Monoclinic HfPtS4 from first principles

This crystal was built from HfPtTe4 (P2/m; itself made from PtSe2 by substitution) by replacing Te by S.

The geometry is from PBE+D3(BJ) (our DFT code, 420 eV cutoff) under symmetry constraints. Single-point runs followed with the hybrid HSE06 (our DFT code) and r2SCAN+rVV10 (VASP).

Computing times, on virtual CPUs of a shared Intel Xeon (Granite Rapids) server
Method | k-points | One run
PBE+D3(BJ) (our DFT code) | 5×8×5 | 46 s on 1 CPU
r2SCAN+rVV10 (VASP) | 5×8×5 | not given
HSE06 (our DFT code) | 3×4×3 | 2.3 min on 1 CPU
One run is the wall time to compute the 6-atom cell from scratch, at fixed geometry with those k-points, plus any analysis of its bands, orbitals and charges, which differs between methods.

A machine-learned potential finds that this structure, once disturbed, distorts and gains at least 5 meV per atom. The HSE06 k-mesh misses a band edge, which was reached by a step of 0.26 eV along the PBE+D3(BJ) bands. Spin-orbit coupling is left out of the properties listed below, though the crystal holds Pt. The formation energy's elemental references include the S8 molecule.

The crystal is monoclinic (P2/m). Its primitive cell in fractional coordinates:
a, b, c = 5.635, 3.595, 5.881 Å; α, β, γ = 90°, 87.79°, 90°
S 0.2469 0.5 0.8506
S 0.7358 0 0.6806
S 0.2642 0 0.3194
S 0.7531 0.5 0.1494
Hf 0 0.5 0.5
Pt 0 0 0

Hf has 6 S at 2.53 to 2.54 Å; Pt has 6 S at 2.42 to 2.44 Å.

At 0 K, PBE+D3(BJ) finds it unstable, with imaginary vibration at the zone centre (down to 83i cm⁻¹).

Property | Method and value
Band gap (eV) | PBE+D3(BJ) gives 0.67, HSE06 gives 1.34, r2SCAN+rVV10 gives 0.85
Formation energy (eV/atom) | PBE+D3(BJ) gives −0.989
Volume per atom (Å³) | PBE+D3(BJ) gives 19.84
Highest TO phonon at Γ (cm⁻¹) | PBE+D3(BJ) gives 344

In PBE+D3(BJ) the gap is indirect; the valence edge is mainly S p; the conduction edge is mainly S p and Pt d.